Tetragonal TiAgGe from first principles

TiAgGe was modelled from HfAgGe (I4/mmm; itself made from HfCuGe by substitution) by replacing Hf by Ti.

VASP relaxed the cell in PBEsol, with PBE PAW potentials (Ti_sv, Ge_d, Ag), a 500 eV cutoff, Gaussian smearing of 0.1 eV. A copy was also relaxed with the machine-learned potential PET-OMat-S.

Computing times, on virtual CPUs of a shared server
Method | k-points | One run
PBEsol (VASP) | 9×9×9 | 3 min on 1 CPU
PET-OMat-S | n/a | under 1 s on 1 CPU
One run is the wall time to compute the 6-atom cell from scratch, at fixed geometry with those k-points, plus any analysis of its bands, orbitals and charges, which differs between methods.

A machine-learned potential finds that this structure, once disturbed, distorts and gains at least 11 meV per atom. The density of states is a broadened average over interpolated bands, and can be 20% or more from the value at the Fermi level itself.

data_TiAgGe
_symmetry_space_group_name_H-M 'I4/mmm'
_symmetry_Int_Tables_number 139
_cell_length_a 3.751
_cell_length_b 3.751
_cell_length_c 13.923
_cell_angle_alpha 90
_cell_angle_beta 90
_cell_angle_gamma 90
loop_
_atom_site_label
_atom_site_fract_x
_atom_site_fract_y
_atom_site_fract_z
Ge1 0 0 0.1445
Ag1 0 0.5 0
Ti1 0 0 0.3267

Property | Method and value
Formation energy (eV/atom) | PBEsol gives −0.334, PET-OMat-S gives −0.252
Volume per atom (Å³) | PBEsol gives 16.33, PET-OMat-S gives 17.12
Bulk modulus (GPa) | PET-OMat-S gives 109
Density of states at E_F (states/eV per atom) | PBEsol gives 0.39

It has no band gap in PBEsol, and the states at the Fermi level are mainly Ti d.

At 0 K, PET-OMat-S finds it unstable, with imaginary vibration in a supercell of 24 atoms (down to 29i cm⁻¹).